Orthorhombic Pd2NiGa from first principles

This crystal was derived from Pd2NiZn (Pmm2; itself made from PtAu by substitution) by replacing Zn by Ga.

GPAW relaxed the cell in LDA, with GPAW's LDA PAW data sets, plane waves to 600 eV, Gaussian smearing of 0.1 eV. A copy was also relaxed with PBEsol (VASP).

Computing times, on virtual CPUs of a shared server
Method | k-points | One run
LDA (GPAW) | 13×8×8 | 5.4 min on 2 CPUs
PBEsol (VASP) | 13×8×8 | not given
One run is the wall time to compute the 4-atom cell from scratch, at fixed geometry with those k-points, plus any analysis of its bands, orbitals and charges, which differs between methods.

The density of states is a broadened average over interpolated bands, and can be 20% or more from the value at the Fermi level itself. The properties listed below are for a state with no moment on Ni. The Fermi velocity is from interpolated bands, which at times puts it 10 to 20% too low.

Formation energy (eV/atom): LDA gives −0.324, PBEsol gives −0.319
Volume per atom (Å³): LDA gives 13.07, PBEsol gives 13.44
Density of states at E_F (states/eV per atom): LDA gives 0.73, PBEsol gives 0.75
Mean Fermi velocity (10⁵ m/s): LDA gives 2.8, PBEsol gives 2.7

It has no band gap in LDA, and the states at the Fermi level are mainly Pd d and Ni d. The machine-learned potential SevenNet-0 has no result, as it relaxes the crystal to another structure.

Orthorhombic, Pmm2 (No. 25), with a = 2.810 Å, b = 4.119 Å, c = 4.516 Å
Ni 1d (1/2, 1/2, 0.483)
Ga 1b (0, 1/2, 0.994)
Pd 1a (0, 0, 0.349), 1c (1/2, 0, 0.841)